Relaxed structures: MgCu2SnSe4

In MgCu2SnSe4, every Se atom was replaced by S or Te. Each began in the structure of MgCu2SnSe4, and the atoms and the lattice relaxed within its symmetry.

MgCu2SnSe4 (P-42m), relaxed in MS-PBEl (VASP):
{"group": "P-42m", "cell": {"a": 5.834, "c": 5.716}, "sites": [["Cu", "2e", 0, 0.5, 0], ["Mg", "1b", 0.5, 0.5, 0.5], ["Se", "4n", 0.2519, 0.2519, 0.7767], ["Sn", "1c", 0, 0, 0.5]]}

MgCu2SnS4 (P-42m), relaxed in MS-PBEl (VASP):
{"group": "P-42m", "cell": {"a": 5.56, "c": 5.419}, "sites": [["Cu", "2e", 0, 0.5, 0], ["Mg", "1b", 0.5, 0.5, 0.5], ["S", "4n", 0.2501, 0.2501, 0.7719], ["Sn", "1c", 0, 0, 0.5]]}

MgCu2SnTe4 (P-42m), relaxed in LDA (VASP):
{"group": "P-42m", "cell": {"a": 6.113, "c": 6.114}, "sites": [["Cu", "2e", 0, 0.5, 0], ["Mg", "1b", 0.5, 0.5, 0.5], ["Sn", "1c", 0, 0, 0.5], ["Te", "4n", 0.2545, 0.2545, 0.7846]]}

MgCu2SnTe4 (P-42m), relaxed in MS-PBEl (VASP):
{"group": "P-42m", "cell": {"a": 6.229, "c": 6.205}, "sites": [["Cu", "2e", 0, 0.5, 0], ["Mg", "1b", 0.5, 0.5, 0.5], ["Sn", "1c", 0, 0, 0.5], ["Te", "4n", 0.2532, 0.2532, 0.784]]}

MgCu2SnS4 (P-42m), held on the lattice of MgCu2SnSe4, relaxed in r2SCAN (our DFT code):
{"group": "P-42m", "cell": {"a": 5.795, "c": 5.716}, "sites": [["Cu", "2e", 0, 0.5, 0], ["Mg", "1b", 0.5, 0.5, 0.5], ["S", "4n", 0.2467, 0.2467, 0.7657], ["Sn", "1c", 0, 0, 0.5]]}

MgCu2SnS4 (P-42m), held on the lattice of MgCu2SnSe4, relaxed in PBEsol (our DFT code):
{"group": "P-42m", "cell": {"a": 5.767, "c": 5.673}, "sites": [["Cu", "2e", 0, 0.5, 0], ["Mg", "1b", 0.5, 0.5, 0.5], ["S", "4n", 0.2478, 0.2478, 0.7734], ["Sn", "1c", 0, 0, 0.5]]}

MgCu2SnS4 (P-42m), held on the lattice of MgCu2SnSe4, relaxed in LDA (VASP):
{"group": "P-42m", "cell": {"a": 5.712, "c": 5.628}, "sites": [["Cu", "2e", 0, 0.5, 0], ["Mg", "1b", 0.5, 0.5, 0.5], ["S", "4n", 0.2484, 0.2484, 0.7746], ["Sn", "1c", 0, 0, 0.5]]}

MgCu2SnS4 (P-42m), held on the lattice of MgCu2SnSe4, relaxed in MS-PBEl (VASP):
{"group": "P-42m", "cell": {"a": 5.834, "c": 5.715}, "sites": [["Cu", "2e", 0, 0.5, 0], ["Mg", "1b", 0.5, 0.5, 0.5], ["S", "4n", 0.2472, 0.2472, 0.7664], ["Sn", "1c", 0, 0, 0.5]]}
